Relaxed structures: TiSn2Te6

The Ti and Sn atoms of TiSn2Te6 were arranged in different patterns on the sites that they share. All patterns used one cell of 18 atoms with 6 of these sites, and the atoms and the lattice relaxed.

TiSn2Te6 (R-3), R-3 order with 67% unlike pairs, relaxed in r2SCAN+D3(BJ) (VASP):
{"group": "R-3", "cell": {"a": 7.197, "c": 18.313}, "sites": [["Sn", "6c", 0, 0, 0.3345], ["Te", "18f", 0.0018, 0.3119, 0.9102], ["Ti", "3a", 0, 0, 0]]}

TiSn2Te6 (R-3), R-3 order with 67% unlike pairs, relaxed in rev-vdW-DF2 (VASP):
{"group": "R-3", "cell": {"a": 7.352, "c": 17.441}, "sites": [["Sn", "6c", 0, 0, 0.3342], ["Te", "18f", 0.0007, 0.3036, 0.9058], ["Ti", "3a", 0, 0, 0]]}

TiSn2Te6 (R-3), R3 order with 67% unlike pairs, relaxed in r2SCAN+D3(BJ) (VASP):
{"group": "R-3", "cell": {"a": 7.185, "c": 36.929}, "sites": [["Sn", "6c", 0, 0, 0.0834], ["Sn", "6c", 0, 0, 0.249], ["Te", "18f", 0.0012, 0.3112, 0.5386], ["Te", "18f", 0.0025, 0.3143, 0.3722], ["Ti", "6c", 0, 0, 0.4159]]}

TiSn2Te6 (R-3), R3 order with 67% unlike pairs, relaxed in rev-vdW-DF2 (VASP) (doubtful: it relaxed to a cell whose proportions differ from the given one's by over 8%):
{"group": "R-3", "cell": {"a": 7.39, "c": 34.652}, "sites": [["Sn", "6c", 0, 0, 0.08], ["Sn", "6c", 0, 0, 0.2509], ["Te", "18f", 0.0021, 0.3001, 0.3673], ["Te", "18f", 0.0076, 0.3113, 0.5384], ["Ti", "6c", 0, 0, 0.4169]]}

TiSn2Te6 (R-3), R3 order with 33% unlike pairs, relaxed in r2SCAN+D3(BJ) (VASP):
{"group": "R-3", "cell": {"a": 7.09, "c": 37.71}, "sites": [["Sn", "3a", 0, 0, 0], ["Sn", "3b", 0, 0, 0.5], ["Sn", "6c", 0, 0, 0.1677], ["Te", "18f", 0.0003, 0.6424, 0.9575], ["Te", "18f", 0.0022, 0.672, 0.12], ["Ti", "6c", 0, 0, 0.3334]]}

TiSn2Te6 (R-3), R3 order with 33% unlike pairs, relaxed in rev-vdW-DF2 (VASP):
{"group": "R-3", "cell": {"a": 7.155, "c": 36.772}, "sites": [["Sn", "3a", 0, 0, 0], ["Sn", "3b", 0, 0, 0.5], ["Sn", "6c", 0, 0, 0.1694], ["Te", "18f", 0.0004, 0.6331, 0.9563], ["Te", "18f", 0.0045, 0.6801, 0.1178], ["Ti", "6c", 0, 0, 0.3334]]}

TiSn2Te6 (R-3), R-3 order with 33% unlike pairs, relaxed in r2SCAN+D3(BJ) (VASP):
{"group": "R-3", "cell": {"a": 7.09, "c": 37.707}, "sites": [["Sn", "3a", 0, 0, 0], ["Sn", "3b", 0, 0, 0.5], ["Sn", "6c", 0, 0, 0.1677], ["Te", "18f", 0.0003, 0.6424, 0.9575], ["Te", "18f", 0.0022, 0.672, 0.12], ["Ti", "6c", 0, 0, 0.3334]]}

TiSn2Te6 (R-3), R-3 order with 33% unlike pairs, relaxed in rev-vdW-DF2 (VASP):
{"group": "R-3", "cell": {"a": 7.155, "c": 36.771}, "sites": [["Sn", "3a", 0, 0, 0], ["Sn", "3b", 0, 0, 0.5], ["Sn", "6c", 0, 0, 0.1694], ["Te", "18f", 0.0004, 0.3673, 0.9563], ["Te", "18f", 0.0046, 0.3244, 0.1178], ["Ti", "6c", 0, 0, 0.3334]]}
